Relaxed structures: MgCu2SiS4

In MgCu2SiS4, one Mg atom in 4 was replaced by Hf, Ta or Ir. All runs used one cell of 32 atoms, in which the atoms and the lattice relaxed.

MgCu2SiS4 (Pmn21), relaxed in r2SCAN+D3(BJ):
{"group": "Pmn2_1", "cell": {"a": 7.502, "b": 6.365, "c": 6.138}, "sites": [["Cu", "4b", 0.2478, 0.1769, 0.0008], ["Mg", "2a", 0, 0.3432, 0.4903], ["S", "2a", 0, 0.3578, 0.8892], ["S", "2a", 0, 0.6952, 0.3402], ["S", "4b", 0.2289, 0.8384, 0.8695], ["Si", "2a", 0, 0.678, 0.9926]]}

Hf substituting for Mg in MgCu2SiS4 (Pmn21), 1 in 4, relaxed in HSE06:
32
Lattice="0 6.4614 6.1421 0 -6.5218 6.2042 7.6173 -0.0302 6.1731" pbc="T T T"
Mg 0 -2.25 3.114
Cu 1.933 1.13 3.077
S 2.037 -1.083 3.887
S 0 1.984 4.025
Cu 5.79 -1.192 6.14
Cu 1.868 -1.211 6.216
Si 0 1.97 6.205
Mg 3.809 2.192 6.224
Si 0 -4.426 6.263
S 0 4.052 6.772
S 5.884 1.029 6.938
S 1.733 -5.462 6.969
S 0 -2.385 6.99
S 1.762 1.007 6.965
S 3.845 -2.04 7.16
Cu 5.684 1.099 9.25
Si 3.862 -2.134 9.296
Cu 1.914 1.148 9.262
Si 3.755 4.357 9.264
Hf 0 -2.231 9.5
S 3.809 2.324 9.931
S 3.808 -4.168 9.962
S 2.114 -1.064 10.041
S 5.503 5.428 10.01
S 5.58 -1.114 10.06
S 0 1.985 10.255
Cu 1.828 -1.222 12.313
Cu 5.749 -1.241 12.389
Mg 3.808 2.162 12.397
S 5.855 0.977 13.139
S 3.772 -2.07 13.333
Cu 5.703 1.118 15.435

Hf substituting for Mg in MgCu2SiS4 (Pmn21), 1 in 4, relaxed in PBEsol:
32
Lattice="0 6.3369 6.0089 0 -6.4383 6.1138 7.5646 -0.0507 6.0614" pbc="T T T"
Mg 0 -2.191 2.919
Cu 1.931 1.078 3.028
S 1.988 -1.063 3.858
S 0 1.876 3.871
Cu 5.754 -1.184 5.982
Cu 1.82 -1.27 6.132
Si 0 1.788 6.062
Mg 3.791 2.102 6.107
Si 0 -4.332 6.214
S 0 3.97 6.408
S 5.843 0.953 6.835
S 1.722 -5.435 6.887
S 1.796 0.895 6.881
S 3.839 -1.995 6.964
S 0 -2.311 7.054
Si 3.85 -2.113 9.104
Cu 5.633 1.027 9.089
Cu 1.895 1.156 9.11
Si 3.714 4.275 9.052
Hf 0 -2.191 9.62
S 3.803 2.229 9.715
S 3.762 -4.158 9.767
S 5.424 5.399 9.81
S 5.576 -1.114 9.92
S 2.141 -0.989 9.862
S 0 1.956 10.047
Cu 1.811 -1.234 12.043
Cu 5.744 -1.321 12.193
Mg 3.774 2.052 12.169
S 5.769 0.844 12.943
S 3.725 -2.046 13.026
Cu 5.67 1.105 15.171

Hf substituting for Mg in MgCu2SiS4 (Pmn21), 1 in 4, relaxed in r2SCAN:
32
Lattice="0 6.3883 6.1108 0 -6.4595 6.1848 7.5941 -0.0356 6.1478" pbc="T T T"
Mg 0 -2.212 3.106
Cu 1.922 1.118 3.066
S 2.025 -1.054 3.895
S 0 1.95 3.984
Cu 5.778 -1.191 6.104
Si 0 -4.387 6.241
Cu 1.865 -1.205 6.191
Si 0 1.932 6.181
Mg 3.801 2.149 6.189
S 0 4.028 6.739
S 5.865 0.995 6.927
S 1.729 -5.429 6.964
S 0 -2.331 6.957
S 1.767 0.975 6.958
S 3.839 -2.007 7.111
Cu 1.907 1.116 9.225
Cu 5.672 1.083 9.214
Si 3.74 4.308 9.217
Si 3.855 -2.116 9.254
Hf 0 -2.205 9.46
S 3.799 -4.161 9.91
S 3.795 2.262 9.873
S 5.569 -1.089 10.043
S 2.098 -1.046 10.015
S 5.497 5.378 9.978
S 0 1.941 10.195
Cu 1.816 -1.227 12.252
Cu 5.729 -1.241 12.339
Mg 3.793 2.113 12.337
S 5.827 0.939 13.105
S 3.756 -2.043 13.259
Cu 5.687 1.08 15.373

Hf substituting for Mg in MgCu2SiS4 (Pmn21), 1 in 4, relaxed in r2SCAN+D3(BJ):
32
Lattice="0 6.3455 6.068 0 -6.4242 6.1498 7.554 -0.0394 6.1089" pbc="T T T"
Cu 1.918 1.104 3.046
Mg 0 -2.202 3.068
S 2.005 -1.052 3.872
S 0 1.924 3.95
Cu 5.748 -1.191 6.061
Si 0 1.9 6.132
Si 0 -4.36 6.212
Cu 1.847 -1.214 6.152
Mg 3.783 2.126 6.151
S 0 3.995 6.672
S 1.723 -5.406 6.925
S 0 -2.318 6.944
S 1.763 0.958 6.912
S 5.831 0.979 6.884
S 3.818 -1.998 7.06
Si 3.837 -2.105 9.193
Cu 1.9 1.122 9.163
Cu 5.636 1.065 9.155
Si 3.717 4.28 9.152
Hf 0 -2.185 9.443
S 3.781 2.245 9.812
S 3.773 -4.14 9.853
S 5.452 5.358 9.912
S 5.549 -1.091 9.981
S 2.102 -1.027 9.953
S 0 1.927 10.129
Cu 1.806 -1.231 12.17
Cu 5.707 -1.253 12.261
Mg 3.771 2.086 12.26
S 5.791 0.918 13.021
S 3.736 -2.038 13.168
Cu 5.654 1.083 15.272

Ta substituting for Mg in MgCu2SiS4 (Pmn21), 1 in 4, spin-polarized, relaxed in HSE06:
32
Lattice="0 6.4634 6.1696 0 -6.4997 6.2069 7.563 -0.0182 6.1883" pbc="T T T"
Cu 1.912 1.147 3.083
Mg 0 -2.229 3.152
S 2.05 -1.055 3.891
S 0 2.007 4.059
Cu 1.843 -1.194 6.205
Cu 5.716 -1.17 6.164
Si 0 2.025 6.245
Mg 3.785 2.216 6.239
Si 0 -4.407 6.264
S 0 4.08 6.848
S 1.726 -5.446 6.981
S 0 -2.383 6.984
S 1.739 1.025 6.978
S 5.837 1.036 6.962
S 3.794 -2.018 7.184
Si 3.799 -2.107 9.319
Cu 1.899 1.127 9.285
Cu 5.651 1.129 9.271
Si 3.764 4.374 9.3
Ta 0 -2.273 9.445
S 3.789 -4.143 9.979
S 3.774 2.339 9.961
S 5.541 5.396 10.04
S 2.022 -1.086 10.059
S 5.513 -1.073 10.08
S 0 2.003 10.292
Cu 1.847 -1.189 12.352
Cu 5.72 -1.212 12.393
Mg 3.778 2.198 12.427
S 5.824 1.007 13.166
S 3.769 -2.036 13.372
Cu 5.664 1.108 15.473

Ta substituting for Mg in MgCu2SiS4 (Pmn21), 1 in 4, spin-polarized, relaxed in PBEsol:
32
Lattice="0 6.3244 6.0928 0 -6.3788 6.1492 7.5076 -0.0272 6.121" pbc="T T T"
Cu 1.895 1.138 3.047
Mg 0 -2.161 3.118
S 2.024 -0.991 3.892
S 0 1.935 3.968
Cu 1.816 -1.199 6.14
Cu 5.682 -1.175 6.081
Si 0 -4.329 6.212
Si 0 1.943 6.181
Mg 3.762 2.143 6.155
S 0 4.024 6.743
S 1.719 -5.39 6.941
S 0 -2.294 6.945
S 1.743 0.952 6.94
S 5.789 0.962 6.913
S 3.769 -1.945 7.06
Si 3.771 -2.058 9.206
Cu 1.882 1.095 9.189
Cu 5.613 1.111 9.168
Si 3.736 4.293 9.178
Ta 0 -2.234 9.371
S 3.766 -4.118 9.844
S 3.742 2.234 9.815
S 5.537 5.304 9.943
S 1.971 -1.048 9.971
S 5.483 -1.018 10.013
S 0 1.92 10.152
Cu 1.826 -1.202 12.202
Cu 5.692 -1.226 12.261
Mg 3.746 2.115 12.276
S 5.765 0.924 13.061
S 3.739 -1.972 13.181
Cu 5.626 1.068 15.31

Ta substituting for Mg in MgCu2SiS4 (Pmn21), 1 in 4, spin-polarized, relaxed in r2SCAN:
32
Lattice="0 6.3941 6.1426 0 -6.4348 6.1847 7.5371 -0.0203 6.1636" pbc="T T T"
Mg 0 -2.191 3.143
Cu 1.897 1.14 3.073
S 2.039 -1.024 3.898
S 0 1.977 4.021
Cu 5.697 -1.162 6.133
Si 0 -4.366 6.237
Cu 1.839 -1.182 6.178
Si 0 1.996 6.224
Mg 3.773 2.177 6.205
S 0 4.062 6.818
S 0 -2.328 6.939
S 1.723 -5.408 6.974
S 1.739 0.996 6.973
S 5.814 1.007 6.953
S 3.783 -1.981 7.138
Cu 5.64 1.119 9.237
Si 3.787 -2.083 9.28
Cu 1.893 1.098 9.251
Si 3.75 4.331 9.259
Ta 0 -2.245 9.391
S 3.779 -4.133 9.926
S 3.759 2.282 9.905
S 1.999 -1.067 10.036
S 5.538 5.348 10.015
S 5.498 -1.044 10.062
S 0 1.96 10.233
Cu 1.84 -1.182 12.296
Cu 5.698 -1.203 12.342
Mg 3.765 2.157 12.369
S 5.798 0.976 13.136
S 3.754 -2.002 13.302
Cu 5.644 1.078 15.414

Ta substituting for Mg in MgCu2SiS4 (Pmn21), 1 in 4, spin-polarized, relaxed in r2SCAN+D3(BJ):
32
Lattice="0 6.3519 6.1082 0 -6.3955 6.1534 7.4966 -0.0218 6.1308" pbc="T T T"
Mg 0 -2.176 3.123
Cu 1.89 1.131 3.055
S 2.023 -1.015 3.878
S 0 1.951 3.999
Cu 1.826 -1.18 6.141
Cu 5.665 -1.159 6.1
Si 0 -4.339 6.205
Si 0 1.976 6.191
Mg 3.753 2.158 6.172
S 0 4.037 6.778
S 1.717 -5.379 6.939
S 0 -2.31 6.909
S 1.735 0.984 6.937
S 5.78 0.995 6.917
S 3.762 -1.97 7.096
Si 3.767 -2.07 9.23
Cu 1.886 1.096 9.2
Cu 5.606 1.11 9.186
Si 3.73 4.304 9.207
Ta 0 -2.233 9.351
S 3.756 -4.11 9.878
S 3.74 2.263 9.855
S 1.992 -1.054 9.985
S 5.474 -1.037 10.009
S 5.505 5.32 9.963
S 0 1.945 10.174
Cu 1.831 -1.181 12.231
Cu 5.67 -1.202 12.272
Mg 3.744 2.137 12.303
S 5.762 0.962 13.068
S 3.735 -1.991 13.227
Cu 5.61 1.075 15.331

Ir substituting for Mg in MgCu2SiS4 (Pmn21), 1 in 4, spin-polarized, relaxed in HSE06:
32
Lattice="0 6.3233 6.1392 0 -6.3729 6.1915 7.6509 -0.0248 6.1653" pbc="T T T"
Cu 1.847 1.159 3.121
Mg 0 -2.197 3.201
S 2.065 -1.052 3.885
S 0 2.241 4.012
Cu 5.768 -1.138 6.124
Cu 1.861 -1.2 6.185
Si 0 2.104 6.191
Mg 3.834 2.133 6.177
Si 0 -4.276 6.293
S 1.717 1.046 6.905
S 0 4.103 6.89
S 1.735 -5.308 6.99
S 0 -2.257 7.013
S 5.916 1.04 6.964
S 3.848 -1.974 7.134
Cu 1.852 0.928 9.241
Si 3.739 4.198 9.229
Si 3.912 -2.15 9.256
Cu 5.804 1.134 9.287
Ir 0 -1.947 9.486
S 3.891 -4.183 9.899
S 3.759 2.165 9.873
S 2.127 -1.242 10.007
S 5.586 -1.077 10.05
S 5.524 5.106 9.981
S 0 1.902 10.285
Cu 1.883 -1.163 12.289
Mg 3.816 2.108 12.342
Cu 5.79 -1.225 12.351
S 5.934 1.021 13.07
S 3.803 -1.999 13.299
Cu 5.799 0.904 15.406

Ir substituting for Mg in MgCu2SiS4 (Pmn21), 1 in 4, spin-polarized, relaxed in PBEsol:
32
Lattice="0 6.1883 6.044 0 -6.29 6.1501 7.5755 -0.0508 6.0971" pbc="T T T"
Cu 1.819 1.112 3.089
Mg 0 -2.169 3.177
S 2.029 -1.008 3.888
S 0 2.149 3.915
Cu 5.719 -1.156 6.043
Cu 1.838 -1.214 6.122
Si 0 2.011 6.105
Mg 3.796 2.058 6.088
Si 0 -4.224 6.252
S 0 4.033 6.777
S 1.715 0.964 6.869
S 5.849 0.96 6.912
S 1.726 -5.279 6.965
S 0 -2.182 6.966
S 3.808 -1.922 7.03
Cu 1.84 0.875 9.142
Si 3.706 4.109 9.111
Si 3.87 -2.131 9.164
Cu 5.756 1.062 9.186
Ir 0 -1.961 9.343
S 3.735 2.048 9.72
S 3.84 -4.192 9.773
S 2.071 -1.23 9.916
S 5.505 5.009 9.863
S 5.547 -1.059 9.985
S 0 1.789 10.143
Cu 1.856 -1.207 12.14
Cu 5.737 -1.265 12.219
Mg 3.78 2.008 12.185
S 5.86 0.913 12.966
S 3.767 -1.972 13.127
Cu 5.735 0.824 15.239

Ir substituting for Mg in MgCu2SiS4 (Pmn21), 1 in 4, spin-polarized, relaxed in r2SCAN:
32
Lattice="0 6.2664 6.1074 0 -6.3275 6.1718 7.6108 -0.0306 6.1396" pbc="T T T"
Cu 1.823 1.134 3.113
Mg 0 -2.174 3.185
S 2.043 -1.028 3.891
S 0 2.193 3.968
Cu 5.737 -1.133 6.09
Mg 3.815 2.101 6.144
Cu 1.846 -1.197 6.158
Si 0 2.066 6.158
Si 0 -4.247 6.266
S 0 4.077 6.845
S 1.716 1.013 6.898
S 1.73 -5.287 6.983
S 0 -2.221 6.981
S 5.881 1.01 6.95
S 3.824 -1.945 7.093
Si 3.887 -2.127 9.222
Cu 1.844 0.904 9.202
Si 3.723 4.17 9.189
Cu 5.788 1.104 9.252
Ir 0 -1.938 9.437
S 3.863 -4.176 9.848
S 3.748 2.121 9.815
S 2.105 -1.215 9.985
S 5.568 -1.058 10.031
S 5.506 5.082 9.953
S 0 1.861 10.222
Cu 1.874 -1.164 12.23
Cu 5.765 -1.227 12.297
Mg 3.796 2.071 12.283
S 5.895 0.982 13.037
S 3.787 -1.976 13.233
Cu 5.767 0.873 15.341

Ir substituting for Mg in MgCu2SiS4 (Pmn21), 1 in 4, spin-polarized, relaxed in r2SCAN+D3(BJ):
32
Lattice="0 6.2209 6.0746 0 -6.2865 6.1437 7.5721 -0.0328 6.1091" pbc="T T T"
Cu 1.816 1.13 3.097
Mg 0 -2.161 3.175
S 2.029 -1.019 3.872
S 0 2.18 3.946
Cu 1.839 -1.195 6.123
Cu 5.708 -1.131 6.064
Si 0 2.051 6.127
Mg 3.795 2.079 6.11
Si 0 -4.219 6.238
S 0 4.053 6.816
S 0 -2.201 6.949
S 1.711 1.001 6.863
S 5.848 1 6.919
S 1.724 -5.253 6.953
S 3.803 -1.935 7.055
Si 3.702 4.136 9.141
Si 3.87 -2.118 9.175
Cu 1.833 0.895 9.151
Cu 5.756 1.097 9.206
Ir 0 -1.917 9.39
S 3.846 -4.16 9.801
S 3.726 2.094 9.766
S 2.099 -1.206 9.942
S 5.473 5.047 9.908
S 5.543 -1.052 9.981
S 0 1.839 10.169
Cu 1.864 -1.163 12.173
Cu 5.733 -1.228 12.232
Mg 3.777 2.046 12.219
S 5.861 0.968 12.972
S 3.769 -1.968 13.164
Cu 5.739 0.862 15.26
